Relaxed structures: Sc5InN6

Films of Sc5InN6 with (100) faces were cut to different thicknesses. Each has the bulk's composition, and bare surfaces. The in-plane lattice was held at the bulk's, and all atoms relaxed.

Sc5InN6 (C2/m), relaxed in PBE (VASP):
{"group": "C2/m", "cell": {"a": 14.053, "b": 3.223, "c": 6.419, "beta": 103.21}, "sites": [["In", "2a", 0, 0, 0], ["N", "4i", 0, 0.5, 0.2605], ["N", "4i", 0.1671, 0, 0.5826], ["N", "4i", 0.1716, 0, 0.0866], ["Sc", "2c", 0, 0, 0.5], ["Sc", "4i", 0.1673, 0.5, 0.3344], ["Sc", "4i", 0.1674, 0.5, 0.833]]}

The (100) surface of Sc5InN6 (C2/m), 6.8 Å film, relaxed in PBE (VASP):
12
Lattice="3.2225 0 0 0 6.4186 0 0 0 17.6892" pbc="T T F"
N 1.611 1.606 6.526
Sc 0 0 6.641
Sc 0 3.212 6.641
N 1.611 4.815 6.627
In 1.611 1.606 8.845
N 0 3.284 8.845
Sc 1.611 4.815 8.845
N 0 6.347 8.845
Sc 0 0 11.048
Sc 0 3.212 11.048
N 1.611 4.815 11.062
N 1.611 1.606 11.163

The (100) surface of Sc5InN6 (C2/m), 13.7 Å film, relaxed in PBE (VASP):
24
Lattice="3.2225 0 0 0 6.4186 0 0 0 24.5194" pbc="T T F"
N 1.611 1.606 6.513
Sc 0 3.212 6.636
N 1.611 4.815 6.632
Sc 0 6.415 6.636
In 1.611 1.605 8.823
N 0 3.278 8.839
Sc 1.611 4.815 8.846
N 0 6.351 8.839
Sc 0 3.213 11.131
N 1.611 4.821 11.132
Sc 0 6.418 11.13
N 1.611 1.602 11.185
N 0 3.216 13.334
Sc 1.611 1.605 13.388
Sc 1.611 4.819 13.39
N 0 6.415 13.388
Sc 0 0.003 15.674
N 1.611 1.54 15.68
In 0 3.213 15.697
N 1.611 4.886 15.68
N 0 0.003 17.887
Sc 1.611 1.605 17.884
Sc 1.611 4.821 17.884
N 0 3.212 18.007

The (100) surface of Sc5InN6 (C2/m), 20.5 Å film, relaxed in PBE (VASP):
36
Lattice="3.2225 0 0 0 6.4186 0 0 0 31.3496" pbc="T T F"
N 1.611 1.606 6.506
Sc 0 3.213 6.629
N 1.611 4.816 6.626
Sc 0 6.416 6.629
In 1.611 1.604 8.815
N 0 3.278 8.833
Sc 1.611 4.815 8.839
N 0 6.351 8.833
Sc 0 3.212 11.124
N 1.611 4.822 11.125
Sc 0 6.417 11.124
N 1.611 1.601 11.179
N 0 3.215 13.326
Sc 1.611 1.602 13.384
Sc 1.611 4.82 13.385
N 0 6.415 13.388
Sc 0 0.003 15.675
N 1.611 1.54 15.675
In 0 3.212 15.675
N 1.611 4.884 15.674
N 0 0.008 17.962
Sc 1.611 1.603 17.965
N 0 3.208 18.023
Sc 1.611 4.821 17.966
Sc 0 0.006 20.226
N 1.611 1.602 20.225
Sc 0 3.211 20.225
N 1.611 4.822 20.171
N 0 0.073 22.517
Sc 1.611 1.609 22.511
N 0 3.146 22.517
In 1.611 4.819 22.534
Sc 0 0.008 24.721
N 1.611 1.608 24.724
Sc 0 3.211 24.721
N 1.611 4.818 24.844
